Crystal record: SrSiCl6 (Fm-3m)

SrSiCl6 was built from BaSiF6 (Fm-3m) by replacing F by Cl, then replacing Ba by Sr.

Our DFT code relaxed the cell in HSE06, with our DFT code's soft PAW datasets, plane waves to 420 eV, Gaussian smearing of 0.02 eV. That geometry also served for GLLB-SC (GPAW). A copy was also relaxed with r2SCAN (our DFT code) and the machine-learned potential PET-MAD-S 1.6.

Computing times, on virtual CPUs of a shared AMD EPYC server
Method | k-points | One run
HSE06 (our DFT code) | 5×5×5 | 29 s on 4 CPUs
r2SCAN (our DFT code) | 5×5×5 | 24 s on 1 CPU
GLLB-SC (GPAW) | 5×5×5 | not given
TASK (VASP) | 5×5×5 | not given
HSEsol+SOC (our DFT code) | 3×3×3 | 85 s on 2 CPUs
PET-MAD-S 1.6 | n/a | under 1 s on 1 CPU
One run is the wall time to compute the 8-atom cell from scratch, at fixed geometry with those k-points, plus any analysis of its bands, orbitals and charges, which differs between methods. Semilocal runs correct the energies, forces and stresses of HSEsol+SOC (our DFT code) for a coarse k-mesh, and a single run's time leaves them out.

A machine-learned potential finds that this structure, once disturbed, distorts and gains at least 75 meV per atom.

{"space_group": "Fm-3m (No. 225)", "abc_angstrom": [10.188, 10.188, 10.188], "angles": [90, 90, 90], "sites": [["Cl", "24e", 0, 0, 0.2833], ["Si", "4b", 0, 0, 0.5], ["Sr", "4a", 0, 0, 0]]}

Sr has 6 Cl at 2.89 Å; Si has 6 Cl at 2.21 Å.

Method | Band gap (eV) | Formation energy (eV/atom) | Volume per atom (Å³) | Harmonic-mean electron mass (m_e)
HSE06 | 4.08 | −1.538 | 33.05 | 0.467
r2SCAN | 3.26 | −1.649 | 32.93 | 0.507
PET-MAD-S 1.6 | n/a | −1.652 | 32.91 | n/a
GLLB-SC | 5.45 | n/a | n/a | 0.576

In HSE06 the gap is direct.

At 0 K, PET-MAD-S 1.6 finds it unstable, with imaginary vibration at the zone centre (down to 65i cm⁻¹).